In3SnBi (P21/m)

The starting structure is a calculated one from the Alexandria database (agm003715565).

Method
Structure relaxed by PBEsol in our DFT code. Relaxed separately: the hybrid HSE06 (our DFT code) and the machine-learned potential MACE-MPA-0.

Computing times, on virtual CPUs of a shared AMD EPYC server
Method | k-points | One run
PBEsol (our DFT code) | 7×6×3 | 57 s on 1 CPU
r2SCAN (our DFT code) | 7×6×3 | 56 s on 1 CPU
HSE06 (our DFT code) | 7×6×3 | 2.4 min on 8 CPUs
MACE-MPA-0 | n/a | under 1 s on 1 CPU
One run is the wall time to compute the 10-atom cell from scratch, at fixed geometry with those k-points, plus any analysis of its bands, orbitals and charges, which differs between methods.

HSE06 tends to make a metal's bands too wide and its moments too large, so a GGA is often nearer to measurement. The density of states is a broadened average over interpolated bands, and can be 20% or more from the value at the Fermi level itself.

Structure
The crystal is monoclinic (P21/m). Its primitive cell in JSON:
{"lattice_angstrom": [[4.8452, 0.0, -0.052], [0.0, 4.8784, 0.0], [-2.4484, 0.0, 11.5152]], "species": ["In", "In", "In", "In", "In", "In", "Sn", "Sn", "Bi", "Bi"], "fractional": [[0.0501, 0.25, 0.0983], [0.9499, 0.75, 0.9017], [0.6501, 0.25, 0.3062], [0.3499, 0.75, 0.6938], [0.842, 0.25, 0.6913], [0.158, 0.75, 0.3087], [0.2385, 0.25, 0.4826], [0.7615, 0.75, 0.5174], [0.4364, 0.25, 0.8786], [0.5636, 0.75, 0.1214]]}

Properties
Property | PBEsol | HSE06 | MACE-MPA-0
Formation energy (eV/atom) | 0.003 | 0.035 | 0.013
Volume per atom (Å³) | 27.16 | 28.51 | 28.77
Bulk modulus (GPa) | n/a | n/a | 35
Density of states at E_F (states/eV per atom) | 0.39 | 0.24 | n/a

It has no band gap in PBEsol. It has none in HSE06 either. With 9×8×4 k-points in place of 7×6×3, PBEsol gives a density of states at E_F of 0.44 states/eV per atom. MS0 in the program VASP has no result, as its relaxation didn't settle in 14 steps. mBEEF in the program VASP has no result, as its relaxation didn't settle in 14 steps.

Stability
At 0 K, PBEsol finds no imaginary vibration at the zone centre.